Relaxed structures: Ca2N

In Ca2N, every Ca atom was replaced by Sr or Mo. Each began in the structure of Ca2N, and the atoms and the lattice relaxed within its symmetry.

Ca2N (R-3m), relaxed in LAK (VASP):
{"group": "R-3m", "cell": {"a": 3.618, "c": 19.3}, "sites": [["Ca", "6c", 0, 0, 0.2685], ["N", "3a", 0, 0, 0]]}

Sr2N (R-3m), relaxed in r2SCAN (VASP):
{"group": "R-3m", "cell": {"a": 3.841, "c": 21.057}, "sites": [["N", "3a", 0, 0, 0], ["Sr", "6c", 0, 0, 0.2685]]}

Sr2N (R-3m), relaxed in PBE (VASP):
{"group": "R-3m", "cell": {"a": 3.857, "c": 20.955}, "sites": [["N", "3a", 0, 0, 0], ["Sr", "6c", 0, 0, 0.2678]]}

Sr2N (R-3m), relaxed in LAK (VASP):
{"group": "R-3m", "cell": {"a": 3.868, "c": 21.129}, "sites": [["N", "3a", 0, 0, 0], ["Sr", "6c", 0, 0, 0.2684]]}

Mo2N (R-3m), relaxed in LAK (VASP):
{"group": "R-3m", "cell": {"a": 2.91, "c": 15.196}, "sites": [["Mo", "6c", 0, 0, 0.2427], ["N", "3a", 0, 0, 0]]}

Sr2N (R-3m), held on the lattice of Ca2N, relaxed in r2SCAN (VASP):
{"group": "R-3m", "cell": {"a": 3.601, "c": 19.289}, "sites": [["N", "3a", 0, 0, 0], ["Sr", "6c", 0, 0, 0.2618]]}

Sr2N (R-3m), held on the lattice of Ca2N, relaxed in PBE (VASP):
{"group": "R-3m", "cell": {"a": 3.609, "c": 19.256}, "sites": [["N", "3a", 0, 0, 0], ["Sr", "6c", 0, 0, 0.2612]]}

Sr2N (R-3m), held on the lattice of Ca2N, relaxed in LAK (VASP):
{"group": "R-3m", "cell": {"a": 3.618, "c": 19.298}, "sites": [["N", "3a", 0, 0, 0], ["Sr", "6c", 0, 0, 0.2615]]}
